Relaxed structures: In2B2AsP3

In In2B2AsP3, one In atom in 8 (next to 1 As and 3 P) was replaced by Zn or Ge. All runs used one cell of 32 atoms, in which the atoms and the lattice relaxed.

In2B2AsP3 (Pm), relaxed in PBEsol (VASP):
{"group": "Pm", "cell": {"a": 6.39, "b": 3.683, "c": 6.652, "beta": 108.74}, "sites": [["As", "1a", 0.8653, 0, 0.5869], ["B", "1a", 0.4854, 0, 0.4887], ["B", "1b", 0.0076, 0.5, 0.489], ["In", "1a", 0.9987, 0, 0.9958], ["In", "1b", 0.4964, 0.5, 0.9903], ["P", "1a", 0.3937, 0, 0.182], ["P", "1b", 0.3587, 0.5, 0.5852], ["P", "1b", 0.8941, 0.5, 0.1821]]}

Zn substituting for In (next to 1 As and 3 P) in In2B2AsP3 (Pm), 1 in 8, relaxed in PBEsol (VASP):
32
Lattice="0 4.2021 6.289 -7.2766 -6.307 0.0026 7.2766 -6.307 0.0026" pbc="T T T"
P 0 -10.669 1.14
P -3.611 -4.2 1.148
P 0 -4.201 1.147
P 3.611 -4.2 1.148
P -1.7 -0.953 1.109
P 1.7 -0.953 1.109
P -1.81 -7.4 1.178
P 1.81 -7.4 1.178
B -1.814 -0.972 3.04
B 1.814 -0.972 3.04
B 0 -10.559 3.073
B -1.793 -7.311 3.11
B 1.793 -7.311 3.11
B -3.634 -4.263 3.078
B 0 -4.269 3.078
B 3.634 -4.263 3.078
P -5.458 -5.264 3.678
P -1.815 -5.275 3.688
P 1.815 -5.275 3.688
P 5.458 -5.264 3.678
As -3.627 -2.083 3.687
As 0 -2.082 3.681
As 3.627 -2.083 3.687
As 0 -8.405 3.826
Zn 0 -8.406 6.246
In -1.777 -5.316 6.229
In 1.777 -5.316 6.229
In -1.811 1.116 6.214
In 1.811 1.116 6.214
In -3.639 -2.13 6.264
In 0 -2.111 6.251
In 3.639 -2.13 6.264

Ge substituting for In (next to 1 As and 3 P) in In2B2AsP3 (Pm), 1 in 8, relaxed in PBEsol (VASP):
32
Lattice="0 4.2771 6.2868 -7.2863 -6.3816 -0.0229 7.2863 -6.3816 -0.0229" pbc="T T T"
Ge 0 0.07 0.102
P 0 -10.701 1.105
P 0 -4.259 1.118
P -3.607 -4.237 1.111
P 3.607 -4.237 1.111
P -1.756 -0.981 1.075
P 1.756 -0.981 1.075
P -1.803 -7.487 1.176
P 1.803 -7.487 1.176
B -3.646 -4.317 3.04
B 0 -4.312 3.046
B 3.646 -4.317 3.04
B -1.791 -0.979 3.027
B 1.791 -0.979 3.027
B -1.82 -7.334 3.107
B 1.82 -7.334 3.107
B 0 1.901 3.062
P -5.478 -5.365 3.622
P 5.478 -5.365 3.622
P -1.83 -5.314 3.649
P 1.83 -5.314 3.649
As -3.63 -2.097 3.648
As 3.63 -2.097 3.648
As 0 -2.106 3.656
As 0 -8.469 3.78
In -1.821 -5.307 6.182
In 1.821 -5.307 6.182
In -3.585 -2.091 6.226
In 0 -2.112 6.236
In 3.585 -2.091 6.226
In -1.793 1.135 6.179
In 1.793 1.135 6.179
